Relaxed structures: CaAg2In

In CaAg2In, a fraction x of the Ag atoms was replaced by Au. Every composition used one cell of 8 atoms with 4 of these sites, and the atoms and the lattice relaxed.

CaAg2In (I4/mmm), relaxed in r2SCAN (our DFT code):
{"group": "I4/mmm", "cell": {"a": 4.947, "c": 7.017}, "sites": [["Ag", "4d", 0, 0.5, 0.25], ["Ca", "2a", 0, 0, 0], ["In", "2b", 0, 0, 0.5]]}

CaAg2In (I4/mmm), relaxed in PBEsol (our DFT code):
{"group": "I4/mmm", "cell": {"a": 4.891, "c": 6.944}, "sites": [["Ag", "4d", 0, 0.5, 0.25], ["Ca", "2a", 0, 0, 0], ["In", "2b", 0, 0, 0.5]]}

CaAg2In (I4/mmm), relaxed in optB88-vdW (VASP):
{"group": "I4/mmm", "cell": {"a": 4.972, "c": 7.047}, "sites": [["Ag", "4d", 0, 0.5, 0.25], ["Ca", "2a", 0, 0, 0], ["In", "2b", 0, 0, 0.5]]}

CaAg2In (I4/mmm), relaxed in GAM (VASP):
{"group": "I4/mmm", "cell": {"a": 5.091, "c": 7.204}, "sites": [["Ag", "4d", 0, 0.5, 0.25], ["Ca", "2a", 0, 0, 0], ["In", "2b", 0, 0, 0.5]]}

Ca2Ag3AuIn2 (P-4m2), relaxed in PBEsol (our DFT code):
{"group": "P-4m2", "cell": {"a": 4.886, "c": 6.938}, "sites": [["Ag", "1a", 0, 0, 0], ["Ag", "1c", 0.5, 0.5, 0.5], ["Ag", "1d", 0, 0, 0.5], ["Au", "1b", 0.5, 0.5, 0], ["Ca", "2g", 0, 0.5, 0.2453], ["In", "2g", 0, 0.5, 0.7479]]}

Ca2Ag3AuIn2 (P-4m2), relaxed in HSE06 (our DFT code) (doubtful: the k-mesh, or the interpolation on it, may be too coarse):
{"group": "P-4m2", "cell": {"a": 5.003, "c": 6.986}, "sites": [["Ag", "1a", 0, 0, 0], ["Ag", "1c", 0.5, 0.5, 0.5], ["Ag", "1d", 0, 0, 0.5], ["Au", "1b", 0.5, 0.5, 0], ["Ca", "2g", 0, 0.5, 0.2446], ["In", "2g", 0, 0.5, 0.7491]]}

CaAgAuIn (started in F-43m), relaxed in GAM (VASP):
{"group": "I-4m2", "cell": {"a": 5.074, "c": 7.17}, "sites": [["Ag", "2c", 0, 0.5, 0.25], ["Au", "2d", 0, 0.5, 0.75], ["Ca", "2a", 0, 0, 0], ["In", "2b", 0, 0, 0.5]]}

CaAgAuIn (started in F-43m), relaxed in r2SCAN+D3(BJ)-ATM (our DFT code):
{"group": "I-4m2", "cell": {"a": 4.908, "c": 6.951}, "sites": [["Ag", "2c", 0, 0.5, 0.25], ["Au", "2d", 0, 0.5, 0.75], ["Ca", "2a", 0, 0, 0], ["In", "2b", 0, 0, 0.5]]}

Ca2AgAu3In2 (P-4m2), relaxed in PBEsol (our DFT code):
{"group": "P-4m2", "cell": {"a": 4.885, "c": 6.919}, "sites": [["Ag", "1a", 0, 0, 0], ["Au", "1b", 0.5, 0.5, 0], ["Au", "1c", 0.5, 0.5, 0.5], ["Au", "1d", 0, 0, 0.5], ["Ca", "2g", 0, 0.5, 0.2546], ["In", "2g", 0, 0.5, 0.7517]]}

Ca2AgAu3In2 (P-4m2), relaxed in HSE06 (our DFT code) (doubtful: the k-mesh, or the interpolation on it, may be too coarse):
{"group": "P-4m2", "cell": {"a": 4.998, "c": 6.925}, "sites": [["Ag", "1a", 0, 0, 0], ["Au", "1b", 0.5, 0.5, 0], ["Au", "1c", 0.5, 0.5, 0.5], ["Au", "1d", 0, 0, 0.5], ["Ca", "2g", 0, 0.5, 0.2548], ["In", "2g", 0, 0.5, 0.7498]]}

CaAu2In (I4/mmm), relaxed in r2SCAN (our DFT code):
{"group": "I4/mmm", "cell": {"a": 4.94, "c": 6.975}, "sites": [["Au", "4d", 0, 0.5, 0.25], ["Ca", "2a", 0, 0, 0], ["In", "2b", 0, 0, 0.5]]}

CaAu2In (I4/mmm), relaxed in PBEsol (our DFT code):
{"group": "I4/mmm", "cell": {"a": 4.888, "c": 6.903}, "sites": [["Au", "4d", 0, 0.5, 0.25], ["Ca", "2a", 0, 0, 0], ["In", "2b", 0, 0, 0.5]]}
